Relaxed structures: RbCl2F

In RbCl2F, one F atom in 9 was replaced by O, S or Br. All runs used one cell of 36 atoms, in which the atoms and the lattice relaxed.

RbCl2F (Cm), relaxed in PBEsol:
{"group": "Cm", "cell": {"a": 8.349, "b": 4.612, "c": 6.714, "beta": 105.39}, "sites": [["Cl", "2a", 0.1043, 0.5, 0.6874], ["Cl", "2a", 0.4645, 0, 0.3696], ["F", "2a", 0.3363, 0, 0.0673], ["Rb", "2a", 0.498, 0.5, 0.9989]]}

RbCl2F (Cm), relaxed in r2SCAN0:
{"group": "Cm", "cell": {"a": 8.159, "b": 4.534, "c": 6.928, "beta": 104.54}, "sites": [["Cl", "2a", 0.1011, 0.5, 0.6724], ["Cl", "2a", 0.4672, 0, 0.3759], ["F", "2a", 0.3366, 0, 0.0693], ["Rb", "2a", 0.4982, 0.5, 0.0056]]}

O substituting for F in RbCl2F (Cm), 1 in 9, spin-polarized, relaxed in PBEsol:
36
Lattice="-2.428 6.9629 -6.4868 2.428 6.9629 6.4868 10.1089 0 -6.0686" pbc="T T T"
Cl 3.119 6.963 -8.29
Cl 7.416 4.637 -8.242
Cl 7.416 9.289 -8.242
Rb 5.908 6.963 -6.304
F 4.458 4.644 -5.824
F 4.458 9.282 -5.824
F 8.605 2.345 -5.739
O 0.23 6.963 -5.687
F 8.573 6.963 -5.72
F 8.605 11.581 -5.739
Cl 0.198 6.963 -4.071
Cl 5.029 4.669 -3.873
Cl 5.029 9.257 -3.873
Cl 9.191 2.332 -3.798
Cl 9.106 6.963 -3.791
Cl 9.191 11.594 -3.798
Cl 1.587 2.243 -1.882
Cl 1.498 6.963 -1.863
Cl 1.587 11.683 -1.882
Cl 5.67 4.703 -1.831
Cl 5.67 9.223 -1.831
Cl 9.721 6.963 -1.723
Rb 0.04 4.676 -0.084
Rb 0.04 9.25 -0.084
Rb 4.226 2.395 0.147
Rb 4.065 6.963 0.112
Rb 4.226 11.531 0.147
Rb 8.34 4.639 0.265
Rb 12.388 6.963 0.257
Rb 8.34 9.287 0.265
F 2.698 4.594 0.658
F 6.816 6.963 0.684
F 2.698 9.332 0.658
Cl 3.316 4.652 2.569
Cl 7.353 6.963 2.616
Cl 3.316 9.274 2.569

O substituting for F in RbCl2F (Cm), 1 in 9, spin-polarized, relaxed in HSE06:
36
Lattice="-2.1893 7.0092 -6.7873 2.1893 7.0092 6.7873 10.3036 0 -6.7946" pbc="T T T"
Cl 7.541 4.644 -9.097
Cl 7.541 9.375 -9.097
Cl 3.27 7.009 -8.961
Rb 6.139 7.009 -6.875
Rb 6.16 2.341 -6.728
Rb 6.16 11.678 -6.728
F 8.877 2.363 -6.416
F 8.877 11.656 -6.416
F 4.756 4.671 -6.322
F 8.818 7.009 -6.33
F 4.756 9.347 -6.322
O 0.552 7.009 -5.965
Cl 0.387 7.009 -4.39
Cl 9.294 2.36 -4.348
Cl 9.145 7.009 -4.317
Cl 9.294 11.659 -4.348
Cl 5.179 4.716 -4.246
Cl 5.179 9.302 -4.246
Cl 5.634 4.769 -2.218
Cl 9.503 7.009 -2.234
Cl 5.634 9.249 -2.218
Cl 1.571 2.25 -2.099
Cl 1.571 11.768 -2.099
Cl 1.463 7.009 -1.986
Rb 12.27 7.009 -0.269
Rb 0.086 4.73 -0.078
Rb 0.086 9.288 -0.078
Rb 4.29 2.447 0.001
Rb 4.045 7.009 -0.003
Rb 4.29 11.571 0.001
F 6.844 7.009 0.53
F 2.784 4.602 0.644
F 2.784 9.416 0.644
Cl 7.22 7.009 2.543
Cl 3.253 4.678 2.646
Cl 3.253 9.34 2.646

O substituting for F in RbCl2F (Cm), 1 in 9, spin-polarized, relaxed in r2SCAN0:
36
Lattice="-2.4009 6.852 -6.6566 2.4009 6.852 6.6566 9.8922 0 -6.1886" pbc="T T T"
Cl 7.203 4.533 -8.602
Cl 7.203 9.171 -8.602
Cl 2.919 6.852 -8.484
Rb 5.76 6.852 -6.433
Rb 5.776 2.285 -6.252
Rb 1.774 4.479 -6.282
Rb 1.774 9.225 -6.282
Rb 5.776 11.419 -6.252
F 8.445 2.333 -5.981
F 8.445 11.371 -5.981
F 4.385 4.573 -5.906
F 8.4 6.852 -5.941
F 4.385 9.131 -5.906
O 0.009 6.852 -5.789
Cl 0.054 6.852 -4.22
Cl 9.014 2.315 -3.928
Cl 8.807 6.852 -3.934
Cl 9.014 11.389 -3.928
Cl 4.961 4.599 -3.839
Cl 4.961 9.105 -3.839
Cl 1.766 2.167 -1.969
Cl 1.59 6.852 -2.042
Cl 1.766 11.537 -1.969
Cl 5.572 4.623 -1.873
Cl 9.269 6.852 -1.887
Cl 5.572 9.081 -1.873
Rb 0.087 4.621 -0.176
Rb 0.087 9.083 -0.176
Rb 12.021 6.852 0.06
Rb 3.941 6.852 0.188
F 2.631 4.517 0.83
F 6.652 6.852 0.809
F 2.631 9.187 0.83
Cl 3.362 4.604 2.757
Cl 7.147 6.852 2.809
Cl 3.362 9.1 2.757

S substituting for F in RbCl2F (Cm), 1 in 9, spin-polarized, relaxed in PBEsol:
36
Lattice="-2.3364 6.9598 -6.4357 2.3364 6.9598 6.4357 10.6558 0 -6.3354" pbc="T T T"
Cl 3.653 6.96 -8.451
Cl 7.893 4.541 -8.385
Cl 7.893 9.379 -8.385
Rb 6.43 6.96 -6.485
Rb 6.267 2.367 -6.388
S 0.186 6.96 -6.195
F 4.86 4.668 -6.025
F 9.146 6.96 -6.043
F 4.86 9.251 -6.025
F 8.949 2.515 -5.925
F 8.949 11.404 -5.925
Cl 0.786 6.96 -4.248
Cl 5.361 4.815 -4.053
Cl 9.439 6.96 -4.098
Cl 5.361 9.105 -4.053
Cl 9.553 2.465 -3.981
Cl 9.553 11.455 -3.981
Cl 5.937 5.022 -2.005
Cl 5.937 8.897 -2.005
Cl 9.78 6.96 -1.949
Cl 1.506 1.941 -1.699
Cl 1.506 11.978 -1.699
Cl 1.643 6.96 -1.631
Rb 4.607 2.535 -0.294
Rb 4.607 11.384 -0.294
Rb 8.603 4.592 0.048
Rb 0.163 4.668 -0.035
Rb 0.163 9.252 -0.035
Rb 12.267 6.96 0.106
Rb 4.166 6.96 0.194
F 7.034 6.96 0.472
F 2.951 4.445 0.691
F 2.951 9.474 0.691
Cl 7.638 6.96 2.363
Cl 3.385 4.705 2.633
Cl 3.385 9.214 2.633

S substituting for F in RbCl2F (Cm), 1 in 9, spin-polarized, relaxed in r2SCAN:
36
Lattice="-2.5996 6.9519 -6.5274 2.5996 6.9519 6.5274 10.3664 0 -5.8849" pbc="T T T"
Cl 3.307 6.952 -8.276
Cl 7.585 4.576 -8.202
Cl 7.585 9.328 -8.202
Rb 6.062 6.952 -6.246
Rb 5.989 2.378 -6.063
Rb 5.989 11.526 -6.063
S -0.199 6.952 -5.967
F 4.554 4.661 -5.702
F 8.758 6.952 -5.744
F 4.554 9.242 -5.702
F 8.664 2.476 -5.609
F 8.664 11.428 -5.609
Cl 0.548 6.952 -4.1
Cl 9.13 6.952 -3.798
Cl 9.387 2.413 -3.659
Cl 5.231 4.802 -3.733
Cl 5.231 9.102 -3.733
Cl 9.387 11.491 -3.659
Cl 5.993 4.995 -1.751
Cl 5.993 8.909 -1.751
Cl 1.628 2.079 -1.717
Cl 9.596 6.952 -1.665
Cl 1.628 11.824 -1.717
Cl 1.781 6.952 -1.576
Rb 0.113 4.673 -0.1
Rb 0.113 9.23 -0.1
Rb 4.59 2.546 0.073
Rb 4.59 11.358 0.073
Rb 12.205 6.952 0.274
Rb 4.169 6.952 0.423
F 2.818 4.457 0.884
F 7.009 6.952 0.871
F 2.818 9.447 0.884
Cl 3.473 4.633 2.774
Cl 7.698 6.952 2.756
Cl 3.473 9.271 2.774

S substituting for F in RbCl2F (Cm), 1 in 9, spin-polarized, relaxed in HSE06 (doubtful: it relaxed to a cell whose proportions differ from the given one's by over 8%):
36
Lattice="-2.035 7.022 -6.7957 2.035 7.022 6.7957 10.8136 0 -7.246" pbc="T T T"
Cl 8.021 4.637 -9.45
Cl 8.021 9.407 -9.45
Cl 3.652 7.022 -9.299
Rb 6.553 7.022 -7.241
Rb 6.553 2.381 -7.116
Rb 6.553 11.663 -7.116
F 9.247 2.452 -6.778
F 9.247 11.592 -6.778
F 5.141 4.663 -6.724
F 9.281 7.022 -6.723
F 5.141 9.381 -6.724
S 0.611 7.022 -6.265
Cl 9.641 2.412 -4.693
Cl 9.388 7.022 -4.745
Cl 9.641 11.632 -4.693
Cl 5.471 4.86 -4.617
Cl 5.471 9.184 -4.617
Cl 1.007 7.022 -4.329
Cl 5.842 5.104 -2.592
Cl 9.496 7.022 -2.604
Cl 5.842 8.94 -2.592
Cl 1.506 2.115 -1.975
Cl 1.506 11.929 -1.975
Cl 1.61 7.022 -1.535
Rb 12.196 7.022 -0.718
Rb 4.603 2.671 -0.62
Rb 4.603 11.373 -0.62
Rb 0.174 4.715 0.085
Rb 0.174 9.329 0.085
Rb 4.174 7.022 0.228
F 7.067 7.022 0.197
F 3.065 4.451 0.722
F 3.065 9.593 0.722
Cl 7.381 7.022 2.195
Cl 3.295 4.659 2.72
Cl 3.295 9.385 2.72

S substituting for F in RbCl2F (Cm), 1 in 9, spin-polarized, relaxed in r2SCAN0:
36
Lattice="-2.3453 6.8046 -6.7063 2.3453 6.8046 6.7063 10.4374 0 -6.5077" pbc="T T T"
Cl 3.379 6.805 -8.862
Cl 7.701 4.445 -8.845
Cl 7.701 9.164 -8.845
Rb 6.193 6.805 -6.735
Rb 6.163 2.323 -6.502
Rb 6.163 11.287 -6.502
F 8.814 2.401 -6.173
F 4.735 4.556 -6.206
F 8.86 6.805 -6.194
F 4.735 9.054 -6.206
F 8.814 11.209 -6.173
S 0.077 6.805 -6.103
Cl 0.681 6.805 -4.23
Cl 9.078 6.805 -4.223
Cl 9.416 2.359 -4.103
Cl 5.298 4.737 -4.103
Cl 5.298 8.872 -4.103
Cl 9.416 11.25 -4.103
Cl 5.909 4.962 -2.158
Cl 5.909 8.648 -2.158
Cl 9.342 6.805 -2.108
Cl 1.602 2.057 -1.863
Cl 1.602 11.552 -1.863
Cl 1.728 6.805 -1.562
Rb 12.034 6.805 -0.262
Rb 4.567 2.55 -0.213
Rb 4.567 11.059 -0.213
Rb 0.151 4.57 0.025
Rb 0.151 9.039 0.025
Rb 4.116 6.805 0.395
F 6.925 6.805 0.567
F 2.874 4.319 0.874
F 2.874 9.29 0.874
Cl 7.458 6.805 2.532
Cl 3.385 4.509 2.813
Cl 3.385 9.1 2.813

Br substituting for F in RbCl2F (Cm), 1 in 9, relaxed in PBEsol (doubtful):
36
Lattice="-2.5591 6.9825 -6.4941 2.5591 6.9825 6.4941 10.3516 0 -5.9484" pbc="T T T"
Cl 7.526 4.572 -8.197
Cl 3.265 6.983 -8.211
Cl 7.526 9.393 -8.197
Rb 6.111 6.983 -6.26
Rb 5.977 2.372 -6.119
Rb 5.977 11.593 -6.119
Br -0.101 6.983 -5.914
F 8.85 6.983 -5.789
F 4.573 4.687 -5.734
F 4.573 9.278 -5.734
F 8.646 2.467 -5.632
F 8.646 11.498 -5.632
Cl 5.198 4.791 -3.801
Cl 9.207 6.983 -3.843
Cl 5.198 9.174 -3.801
Cl 9.326 2.428 -3.701
Cl 0.861 6.983 -3.715
Cl 9.326 11.537 -3.701
Cl 1.514 2.031 -1.838
Cl 5.911 4.932 -1.787
Cl 5.911 9.033 -1.787
Cl 1.514 11.934 -1.838
Cl 9.624 6.983 -1.714
Cl 1.784 6.983 -1.618
Rb 0.107 4.625 -0.084
Rb 0.107 9.34 -0.084
Rb 4.511 2.564 0.103
Rb 4.511 11.401 0.103
Rb 12.201 6.983 0.26
Rb 4.28 6.983 0.361
F 2.806 4.595 0.682
F 2.806 9.37 0.682
F 7.052 6.983 0.828
Cl 3.398 4.724 2.626
Cl 3.398 9.241 2.626
Cl 7.679 6.983 2.738

Br substituting for F in RbCl2F (Cm), 1 in 9, relaxed in r2SCAN:
36
Lattice="-2.71 6.972 -6.5662 2.71 6.972 6.5662 10.0719 0 -5.6636" pbc="T T T"
Cl 7.207 4.573 -8.169
Cl 7.207 9.371 -8.169
Cl 3.027 6.972 -8.082
Rb 1.679 4.495 -6.157
Rb 1.679 9.449 -6.157
Rb 5.865 6.972 -6.091
Rb 5.715 2.41 -5.925
Rb 5.715 11.534 -5.925
F 8.604 6.972 -5.698
Br -0.552 6.972 -5.589
F 8.39 2.49 -5.545
F 4.305 4.728 -5.526
F 4.305 9.216 -5.526
F 8.39 11.454 -5.545
Cl 8.912 6.972 -3.706
Cl 9.107 2.429 -3.575
Cl 5.022 4.762 -3.585
Cl 0.77 6.972 -3.573
Cl 5.022 9.182 -3.585
Cl 9.107 11.515 -3.575
Cl 1.625 2.042 -1.788
Cl 1.625 11.902 -1.788
Cl 2.051 6.972 -1.653
Cl 5.835 4.801 -1.605
Cl 9.282 6.972 -1.573
Cl 5.835 9.143 -1.605
Rb 0.132 4.649 -0.212
Rb 0.132 9.295 -0.212
Rb 11.995 6.972 0.322
Rb 4.321 6.972 0.542
F 2.746 4.619 0.898
F 2.746 9.325 0.898
F 7.041 6.972 1.094
Cl 3.48 4.729 2.802
Cl 3.48 9.215 2.802
Cl 7.703 6.972 3.027

Br substituting for F in RbCl2F (Cm), 1 in 9, relaxed in r2SCAN0:
36
Lattice="-2.45 6.8148 -6.7464 2.45 6.8148 6.7464 10.1774 0 -6.2848" pbc="T T T"
Cl 7.354 4.364 -8.788
Cl 7.354 9.265 -8.788
Cl 3.167 6.815 -8.604
Rb 6.094 6.815 -6.54
Rb 1.949 4.383 -6.43
Rb 1.949 9.246 -6.43
Rb 5.909 2.335 -6.302
Rb 5.909 11.294 -6.302
F 8.563 2.405 -6.093
F 8.8 6.815 -6.149
F 8.563 11.225 -6.093
F 4.558 4.635 -5.98
F 4.558 8.994 -5.98
Br -0.288 6.815 -5.943
Cl 8.898 6.815 -4.102
Cl 9.163 2.401 -3.993
Cl 9.163 11.229 -3.993
Cl 5.116 4.673 -3.907
Cl 5.116 8.956 -3.907
Cl 0.873 6.815 -3.797
Cl 1.625 2.017 -2.019
Cl 9.001 6.815 -2.004
Cl 1.625 11.613 -2.019
Cl 5.725 4.705 -1.937
Cl 5.725 8.924 -1.937
Cl 1.94 6.815 -1.847
Rb 11.831 6.815 -0.213
Rb 0.16 4.518 -0.1
Rb 0.16 9.111 -0.1
Rb 4.26 6.815 0.386
F 2.782 4.525 0.755
F 2.782 9.104 0.755
F 6.957 6.815 0.853
Cl 3.4 4.627 2.769
Cl 3.4 9.002 2.769
Cl 7.484 6.815 2.894
